Tetragonal YbPtPb2 from first principles

YbPtPb2 was modelled from YbPt3 (Pm-3m) by replacing 66.7% of the Pt by Pd in an ordered pattern, then replacing Pd by Pb.

Method
r2SCAN: meta-GGA DFT (VASP), gave the structure
PBEsol: plane-wave DFT (VASP), relaxed for itself
rVV10+SOC: plane-wave DFT (our DFT code), relaxed for itself

Computing times, on virtual CPUs of a shared AMD EPYC server
Method | k-points | One run
r2SCAN (VASP) | 10×10×10 | not given
PBEsol (VASP) | 10×10×10 | not given
rVV10+SOC (our DFT code) | 10×10×10 | 28 s on 8 CPUs
SCAN (VASP) | 10×10×10 | not given
TASK (VASP) | 10×10×10 | not given
HSE06 (our DFT code) | 10×10×10 | 4.1 min on 12 CPUs
One run is the wall time to compute the 4-atom cell from scratch, at fixed geometry with those k-points, plus any analysis of its bands, orbitals and charges, which differs between methods.

A machine-learned potential finds that this structure, once disturbed, distorts and gains at least 86 meV per atom. Optical values are for the mean permittivity over polarisations, from direct transitions, broadened by 0.1 eV or more, and lack excitons, local fields and phonons. They have a k-mesh of their own (18×18×18), which can leave them a few per cent off. Free electrons have Gaussian fillings of 0.2 eV here, and an assumed damping of 0.1 eV. In tests on known metals, the reflectance of orange or red light was typically 5 points off, but up to 30 in coloured ones such as copper and gold. In tests on known crystals, the index and extinction at 193 nm were typically 0.1 off, and at times 0.6. r2SCAN: The 4f electrons are frozen in the core as in Yb2+, so there are no 4f levels or moments. PBEsol: The 4f electrons are frozen in the core as in Yb2+, so there are no 4f levels or moments. r2SCAN (VASP): With the Yb_2 pseudopotential, volumes can be far from those in all-electron runs with the same functional: YbO's is 5% smaller and YbF2's over 10% smaller, while YbS's is 4% larger. PBEsol (VASP): With the Yb_2 pseudopotential, volumes can be far from those in all-electron runs with the same functional: YbO's is 5% smaller and YbF2's over 10% smaller, while YbS's is 4% larger.

Structure
The crystal is tetragonal (P4/mmm). Its primitive cell in extended XYZ format, in Å:
4
Lattice="4.5253 0 0 0 4.5253 0 0 0 4.5364" pbc="T T T"
Yb 0 0 0
Pb 0 2.263 2.268
Pb 2.263 0 2.268
Pt 2.263 2.263 0

Stability
At 0 K, PBEsol finds no imaginary vibration at the zone centre, though the machine-learned potential MACE-MPA-0 finds a vibration that is very soft or unstable.

Properties
Property | Method and value
Formation energy (eV/atom) | r2SCAN gives −0.513, PBEsol gives −0.437, rVV10+SOC gives −0.313
Volume per atom (Å³) | r2SCAN gives 23.22, PBEsol gives 22.51, rVV10+SOC gives 24.59
Reflectance at 589 nm (%) | r2SCAN gives 73.9, PBEsol gives 71.6
Refractive index at 589 nm | r2SCAN gives 1.66, PBEsol gives 1.86
Extinction coefficient at 193 nm | r2SCAN gives 1.54, PBEsol gives 1.63
Bulk modulus (GPa) | PBEsol gives 75, rVV10+SOC gives 63

It has no band gap in r2SCAN. It has none in HSE06 either. In our DFT code, PBEsol gives a formation energy of −0.375 eV/atom (while in VASP it gives −0.437 eV/atom).